Relaxed structures: HfCu8In3

One point defect at a time was put into HfCu8In3: In-on-Cu antisite (site 2 of 4); In vacancy (next to 12 Cu, 3 Hf and 1 In); Cu-on-In antisite (next to 12 Cu and 4 In). The perfect cell has 36 atoms. Its lattice was held, and the atoms relaxed.

HfCu8In3 (P1), relaxed in r2SCAN:
36
Lattice="-7.4498 -4.3012 0.0042 -7.4517 4.3044 0.0021 2.4874 -1.4328 -8.1468" pbc="T T T"
Hf -7.445 -1.432 -8.137
Hf -2.478 -1.433 -8.139
Hf -4.963 2.871 -8.139
Cu -6.206 -3.584 -6.619
Cu -3.72 -3.584 -6.621
Cu -9.93 -1.429 -6.617
Cu -4.963 -1.43 -6.62
Cu 0.004 -1.431 -6.622
Cu -8.691 0.72 -6.619
Cu -6.205 0.72 -6.621
Cu -3.724 0.718 -6.621
Cu -1.238 0.718 -6.623
In -7.449 -1.431 -5.099
In -2.482 -1.432 -5.101
In -4.967 2.871 -5.101
Cu -9.934 0.004 -4.571
Cu -4.967 0.003 -4.573
Cu 0.001 0.002 -4.575
In -4.965 -2.866 -4.046
In -7.449 1.437 -4.046
In -2.482 1.436 -4.048
Cu -7.449 -2.871 -2.519
Cu -11.171 -0.712 -2.519
Cu -8.695 -0.712 -2.52
Cu -6.204 -0.713 -2.521
Cu -3.728 -0.713 -2.522
Cu -1.237 -0.714 -2.523
Cu -9.933 1.432 -2.519
Cu -4.966 1.431 -2.522
Cu -6.213 3.59 -2.522
In -4.966 -2.867 -1.002
In -7.451 1.436 -1.002
In -2.484 1.435 -1.004
Cu -7.451 -1.432 -0.491
Cu -2.484 -1.433 -0.493
Cu -4.968 2.87 -0.493

HfCu8In3 (P1), relaxed in PBEsol:
36
Lattice="-7.414 -4.2805 0.0046 -7.4159 4.2838 0.0023 2.4757 -1.4258 -8.1077" pbc="T T T"
Hf -7.409 -1.424 -8.098
Hf -2.466 -1.426 -8.1
Hf -4.939 2.857 -8.1
Cu -6.176 -3.566 -6.587
Cu -3.702 -3.566 -6.589
Cu -9.882 -1.422 -6.586
Cu -4.939 -1.423 -6.588
Cu 0.004 -1.424 -6.59
Cu -8.649 0.716 -6.587
Cu -6.174 0.716 -6.589
Cu -3.705 0.715 -6.589
Cu -1.231 0.715 -6.592
In -7.413 -1.424 -5.076
In -2.47 -1.425 -5.078
In -4.942 2.858 -5.078
Cu -4.943 0.003 -4.55
Cu 0.001 0.002 -4.553
Cu -9.886 0.004 -4.548
In -4.94 -2.853 -4.026
In -7.413 1.43 -4.026
In -2.47 1.429 -4.029
Cu -7.413 -2.857 -2.506
Cu -11.118 -0.709 -2.505
Cu -8.653 -0.709 -2.507
Cu -6.174 -0.71 -2.508
Cu -3.71 -0.71 -2.509
Cu -1.231 -0.711 -2.51
Cu -9.886 1.426 -2.506
Cu -4.942 1.425 -2.508
Cu -6.182 3.573 -2.509
In -4.943 -2.853 -0.995
In -7.415 1.429 -0.995
In -2.472 1.428 -0.997
Cu -7.415 -1.425 -0.488
Cu -2.472 -1.427 -0.491
Cu -4.945 2.856 -0.491

A neutral In-on-Cu antisite (site 2 of 4) in HfCu8In3 (P1), 36-atom cell, relaxed in r2SCAN:
36
Lattice="-7.4498 -4.3012 0.0042 -7.4517 4.3044 0.0021 2.4874 -1.4328 -8.1468" pbc="T T T"
Hf -2.476 -1.55 -8.102
Hf -7.342 -1.375 -8.1
Hf 2.388 -1.375 -8.105
Cu -6.213 -3.574 -6.611
Cu -3.725 -3.592 -6.615
Cu -4.952 -1.436 -6.63
Cu -0.008 -1.431 -6.613
Cu -8.68 0.712 -6.629
Cu -6.2 0.728 -6.615
Cu -9.93 -1.406 -6.512
Cu -3.743 0.706 -6.515
Cu -1.224 0.71 -6.535
In -7.458 -1.435 -5.076
In -2.483 -1.423 -5.078
In -4.96 2.868 -5.107
Cu -5.012 -0.084 -4.575
Cu -0.005 0.005 -4.576
Cu -9.882 0.087 -4.572
In -4.963 -2.877 -4.05
In -7.439 1.441 -4.05
In -2.489 1.44 -4.043
Cu -11.154 -0.706 -2.634
Cu -4.962 1.414 -2.638
Cu -6.228 3.599 -2.61
Cu -7.441 -2.869 -2.527
Cu -8.7 -0.722 -2.526
Cu -6.212 -0.702 -2.504
Cu -3.722 -0.704 -2.528
Cu -1.235 -0.722 -2.53
Cu -9.947 1.434 -2.503
In -2.454 1.419 -1.053
In -4.967 -2.835 -1.046
In -7.479 1.421 -1.046
Cu -7.456 -1.439 -0.491
Cu -2.481 -1.426 -0.493
In -4.967 2.869 -0.491

A neutral In-on-Cu antisite (site 2 of 4) in HfCu8In3 (P1), 36-atom cell, relaxed in PBEsol:
36
Lattice="-7.414 -4.2805 0.0046 -7.4159 4.2838 0.0023 2.4757 -1.4258 -8.1077" pbc="T T T"
Hf -2.464 -1.54 -8.064
Hf -7.309 -1.368 -8.062
Hf 2.38 -1.371 -8.067
Cu -6.182 -3.556 -6.579
Cu -3.706 -3.575 -6.585
Cu -4.927 -1.428 -6.603
Cu -0.007 -1.424 -6.582
Cu -8.638 0.708 -6.602
Cu -6.169 0.724 -6.584
Cu -9.882 -1.401 -6.478
Cu -3.723 0.704 -6.481
Cu -1.218 0.707 -6.505
In -7.423 -1.428 -5.053
In -2.471 -1.414 -5.055
In -4.935 2.854 -5.085
Cu -4.992 -0.091 -4.553
Cu -0.005 0.005 -4.553
Cu -9.83 0.094 -4.55
In -4.939 -2.863 -4.031
In -7.403 1.434 -4.031
In -2.476 1.432 -4.021
Cu -11.102 -0.703 -2.625
Cu -4.938 1.409 -2.629
Cu -6.197 3.581 -2.597
Cu -7.404 -2.854 -2.513
Cu -8.66 -0.719 -2.512
Cu -6.183 -0.696 -2.487
Cu -3.704 -0.699 -2.514
Cu -1.228 -0.72 -2.517
Cu -9.902 1.427 -2.486
In -4.944 -2.82 -1.037
In -7.444 1.414 -1.037
In -2.442 1.411 -1.042
Cu -7.421 -1.434 -0.489
Cu -2.467 -1.417 -0.491
In -4.943 2.855 -0.49

A neutral In vacancy (next to 12 Cu, 3 Hf and 1 In) in HfCu8In3 (P1), 36-atom cell, relaxed in r2SCAN:
35
Lattice="-7.4498 -4.3012 0.0042 -7.4517 4.3044 0.0021 2.4874 -1.4328 -8.1468" pbc="T T T"
Cu -0.014 -1.43 -6.67
Cu -8.7 0.734 -6.666
Cu -6.201 0.718 -6.655
Cu -8.674 -3.562 -6.627
Cu -6.204 -3.589 -6.626
Cu -3.732 -3.606 -6.629
Cu -9.925 -1.428 -6.625
Cu -4.959 -1.419 -6.631
Cu -3.731 0.71 -6.632
In -2.414 -1.472 -5.158
In -7.458 -1.37 -5.152
In -5.023 2.849 -5.154
Cu -9.899 0.025 -4.57
Cu -4.986 0.014 -4.575
Cu 0 -0.039 -4.574
In -9.927 -2.863 -4.07
In -4.965 -2.871 -4.072
In -7.451 1.437 -3.422
Cu -7.449 -2.898 -2.517
Cu -8.696 -0.764 -2.518
Cu -6.202 -0.763 -2.525
Cu -13.618 -0.686 -2.516
Cu -11.148 -0.698 -2.516
Cu -3.75 -0.701 -2.527
Cu -1.278 -0.69 -2.526
Cu -9.975 1.455 -2.522
Cu -4.922 1.455 -2.526
In -9.934 -2.86 -0.943
In -4.972 -2.87 -0.945
Cu -7.451 -1.48 -0.5
Cu -12.377 -1.407 -0.498
Cu -2.52 -1.412 -0.522
Hf -9.697 0.142 -0.085
Hf -5.209 0.141 -0.084
Hf -7.454 4.029 -0.086

A neutral In vacancy (next to 12 Cu, 3 Hf and 1 In) in HfCu8In3 (P1), 36-atom cell, relaxed in PBEsol:
35
Lattice="-7.414 -4.2805 0.0046 -7.4159 4.2838 0.0023 2.4757 -1.4258 -8.1077" pbc="T T T"
Cu -6.174 -3.571 -6.593
Cu -3.714 -3.588 -6.596
Cu -8.633 -3.544 -6.594
Cu -9.877 -1.421 -6.592
Cu -4.934 -1.412 -6.602
Cu -0.013 -1.424 -6.626
Cu -8.657 0.731 -6.622
Cu -6.172 0.715 -6.616
Cu -3.713 0.706 -6.604
In -2.409 -1.46 -5.133
In -7.421 -1.368 -5.129
In -4.994 2.837 -5.13
Cu -4.958 0.012 -4.551
Cu -9.857 0.021 -4.545
Cu 0 -0.032 -4.55
In -4.941 -2.856 -4.047
In -9.881 -2.849 -4.044
In -7.415 1.43 -3.482
Cu -7.413 -2.882 -2.501
Cu -8.651 -0.753 -2.504
Cu -6.174 -0.752 -2.511
Cu -13.558 -0.688 -2.502
Cu -11.096 -0.696 -2.501
Cu -3.73 -0.699 -2.512
Cu -1.266 -0.692 -2.511
Cu -9.92 1.447 -2.507
Cu -4.905 1.446 -2.512
In -4.947 -2.856 -0.936
In -9.885 -2.847 -0.934
Cu -7.414 -1.47 -0.497
Cu -12.319 -1.402 -0.495
Cu -2.508 -1.406 -0.513
Hf -9.655 0.139 -0.084
Hf -5.175 0.135 -0.082
Hf -7.418 4.015 -0.085

A neutral Cu-on-In antisite (next to 12 Cu and 4 In) in HfCu8In3 (P1), 36-atom cell, relaxed in r2SCAN:
36
Lattice="-7.4498 -4.3012 0.0042 -7.4517 4.3044 0.0021 2.4874 -1.4328 -8.1468" pbc="T T T"
Hf -7.423 -1.418 -8.125
Hf -2.504 -1.418 -8.124
Hf -4.963 2.845 -8.127
Cu -8.681 -3.564 -6.604
Cu -6.216 -3.562 -6.605
Cu -3.733 -3.599 -6.607
Cu -9.954 -1.431 -6.605
Cu -4.945 -1.425 -6.625
Cu 0.004 -1.437 -6.612
Cu -8.686 0.723 -6.608
Cu -6.203 0.719 -6.628
Cu -3.719 0.7 -6.627
In -2.352 -1.508 -5.052
In -7.449 -1.281 -5.05
In -5.096 2.797 -5.052
Cu -9.918 0.011 -4.558
Cu -4.977 0.009 -4.57
Cu 0.003 -0.015 -4.562
In -4.966 -2.866 -4.074
Cu -7.45 1.437 -4.052
In -2.483 1.436 -4.076
Cu -7.449 -2.876 -2.512
Cu -11.167 -0.71 -2.511
Cu -8.684 -0.698 -2.53
Cu -6.215 -0.699 -2.537
Cu -3.732 -0.711 -2.518
Cu -1.231 -0.731 -2.536
Cu -9.916 1.435 -2.533
Cu -4.985 1.433 -2.538
Cu -6.22 3.572 -2.532
In -7.448 1.435 -1.157
In -4.964 -2.866 -0.995
In -2.484 1.433 -0.998
Cu -12.409 -1.429 -0.489
Cu -7.449 -1.441 -0.491
Cu -2.49 -1.43 -0.495

A neutral Cu-on-In antisite (next to 12 Cu and 4 In) in HfCu8In3 (P1), 36-atom cell, relaxed in PBEsol:
36
Lattice="-7.414 -4.2805 0.0046 -7.4159 4.2838 0.0023 2.4757 -1.4258 -8.1077" pbc="T T T"
Hf -7.387 -1.412 -8.087
Hf -2.491 -1.411 -8.085
Hf -4.938 2.832 -8.089
Cu -3.715 -3.582 -6.576
Cu -8.638 -3.546 -6.573
Cu -6.186 -3.544 -6.574
Cu -9.907 -1.424 -6.573
Cu -4.92 -1.418 -6.596
Cu 0.004 -1.429 -6.579
Cu -8.644 0.719 -6.575
Cu -6.173 0.715 -6.596
Cu -3.7 0.697 -6.597
In -2.337 -1.502 -5.027
In -7.413 -1.27 -5.025
In -5.075 2.781 -5.027
Cu -9.872 0.01 -4.536
Cu -4.951 0.008 -4.549
Cu 0.003 -0.013 -4.54
In -4.942 -2.852 -4.055
In -2.471 1.43 -4.058
Cu -7.414 1.431 -4.032
Cu -7.413 -2.862 -2.498
Cu -11.114 -0.706 -2.498
Cu -8.642 -0.694 -2.517
Cu -6.185 -0.695 -2.525
Cu -3.714 -0.708 -2.504
Cu -1.225 -0.729 -2.523
Cu -9.868 1.429 -2.519
Cu -4.961 1.427 -2.525
Cu -6.19 3.554 -2.519
In -7.412 1.428 -1.151
In -4.94 -2.852 -0.99
In -2.472 1.425 -0.992
Cu -12.349 -1.422 -0.487
Cu -7.413 -1.434 -0.489
Cu -2.478 -1.423 -0.492
